Crystal record: K2GaBSe4 (Ama2)

K2GaBSe4 was derived from Ag2GaBSe4 (I-4) by rearranging the Ga and Ag atoms into a pattern of space group Ama2, then replacing Ag by K.

Structure relaxed by PBEsol in the program GPAW. Also run on that structure: the hybrid HSE06 (VASP). Relaxed separately: the machine-learned potential PET-MAD-S 1.6.

Computing times, on virtual CPUs of a shared Intel Xeon server
Method | k-points | One run
PBEsol (GPAW) | 5×5×4 | 4.5 min on 6 CPUs
r2SCAN (VASP) | 5×5×4 | not given
HSE06 (VASP) | 6×6×4 | not given
PET-MAD-S 1.6 | n/a | under 1 s on 1 CPU
One run is the wall time to compute the 16-atom cell from scratch, at fixed geometry with those k-points, plus any analysis of its bands, orbitals and charges, which differs between methods. HSE06 (VASP) takes its exact exchange from every second k-point along each axis.

An atom moved by 1.1 Å as the cell relaxed, so its bonds may not be those that it was built with. The cell's proportions changed by 39% as it relaxed.

data_K2GaBSe4
_symmetry_space_group_name_H-M 'Ama2'
_symmetry_Int_Tables_number 40
_cell_length_a 7.666
_cell_length_b 10.716
_cell_length_c 10.626
_cell_angle_alpha 90
_cell_angle_beta 90
_cell_angle_gamma 90
loop_
_atom_site_label
_atom_site_fract_x
_atom_site_fract_y
_atom_site_fract_z
B1 0.25 0.3537 0.1959
Ga1 0 0 0.4735
K1 0 0 0.0862
Se1 0.0288 0.3142 0.1023
Se2 0.25 0.3972 0.3682
Se3 0.25 0.0233 0.3349
K2 0.25 0.204 0.8368

Band gap (eV): PBEsol gives 0.67, HSE06 gives 1.68
Formation energy (eV/atom): PBEsol gives −0.678, PET-MAD-S 1.6 gives −0.887
Volume per atom (Å³): PBEsol gives 27.28, PET-MAD-S 1.6 gives 28.00
Harmonic-mean electron mass (m_e): PBEsol gives 0.300
Harmonic-mean hole mass (m_e): PBEsol gives 0.85

In PBEsol the gap is direct; the valence edge is mainly Se p; the conduction edge is mainly Ga s and Se p.

At 0 K, PET-MAD-S 1.6 finds a vibration that is very soft or unstable.